Relaxed structures: SnCd2F6

Films of SnCd2F6 with (100) faces were cut to different thicknesses. Each has the bulk's composition, and bare surfaces. Indices refer to the conventional cell of the ordered crystal (I4/mmm). On the cubic axes of the simpler crystal in which Cd and Sn aren't told apart, (100) is of the type {110}. The in-plane lattice was held at the bulk's, and all atoms relaxed.

SnCd2F6 (I4/mmm), relaxed in PBE (GPAW):
{"group": "I4/mmm", "cell": {"a": 3.94, "c": 16.985}, "sites": [["Cd", "4e", 0, 0, 0.3293], ["F", "4d", 0, 0.5, 0.25], ["F", "8g", 0, 0.5, 0.0903], ["Sn", "2a", 0, 0, 0]]}

The (100) surface of SnCd2F6 (I4/mmm), 4.0 Å film, relaxed in PBE (GPAW):
18
Lattice="16.9851 0 0 0 3.94 0 0 0 14.9756" pbc="T T F"
F 7.035 0 5.752
F 9.951 0 5.752
Sn 8.493 1.97 5.779
F 3.78 0 6.597
F 13.205 0 6.597
F 1.341 0 7.403
F 15.644 0 7.403
Cd 2.71 1.97 7.416
Cd 14.275 1.97 7.416
Cd 5.782 0 7.559
Cd 11.203 0 7.559
F 7.151 1.97 7.572
F 9.834 1.97 7.572
F 4.713 1.97 8.379
F 12.272 1.97 8.379
Sn 0 0 9.197
F 1.458 1.97 9.224
F 15.527 1.97 9.224

The (100) surface of SnCd2F6 (I4/mmm), 5.9 Å film, relaxed in PBE (GPAW):
27
Lattice="16.9851 0 0 0 3.94 0 0 0 16.9511" pbc="T T F"
F 1.602 0 6.494
F 4.178 0 6.547
F 12.807 0 6.547
F 15.383 0 6.494
Sn 8.493 1.97 6.547
F 7.093 0 6.707
F 9.892 0 6.707
Cd 2.922 1.97 6.667
Cd 14.063 1.97 6.667
Sn 0 0 8.476
Cd 5.657 0 8.476
Cd 11.328 0 8.476
F 1.515 1.97 8.476
F 4.388 1.97 8.476
F 7.221 1.97 8.476
F 9.764 1.97 8.476
F 12.597 1.97 8.476
F 15.47 1.97 8.476
F 7.093 0 10.244
F 9.892 0 10.244
Cd 2.922 1.97 10.284
Cd 14.063 1.97 10.284
F 4.178 0 10.404
F 12.807 0 10.404
Sn 8.493 1.97 10.404
F 1.602 0 10.458
F 15.383 0 10.458

The (100) surface of SnCd2F6 (I4/mmm), 7.9 Å film, relaxed in PBE (GPAW):
36
Lattice="16.9851 0 0 0 3.94 0 0 0 18.9267" pbc="T T F"
F 1.561 0 6.511
F 4.14 0 6.538
F 12.845 0 6.538
F 15.424 0 6.511
Sn 8.493 1.97 6.509
F 7.073 0 6.558
F 9.912 0 6.558
Cd 2.954 1.97 6.786
Cd 14.032 1.97 6.786
Sn 0 0 8.269
Cd 5.688 0 8.317
Cd 11.297 0 8.317
F 7.14 1.97 8.354
F 9.845 1.97 8.354
F 4.406 1.97 8.535
F 12.579 1.97 8.535
F 1.561 1.97 8.568
F 15.424 1.97 8.568
F 4.086 0 10.392
F 6.932 0 10.359
F 10.054 0 10.359
F 12.899 0 10.392
F 1.353 0 10.573
F 15.632 0 10.573
Cd 2.804 1.97 10.609
Cd 14.181 1.97 10.609
Sn 8.493 1.97 10.658
Cd 5.539 0 12.141
Cd 11.446 0 12.141
Sn 0 0 12.418
F 1.419 1.97 12.368
F 4.353 1.97 12.389
F 6.932 1.97 12.416
F 10.053 1.97 12.416
F 12.632 1.97 12.389
F 15.566 1.97 12.368
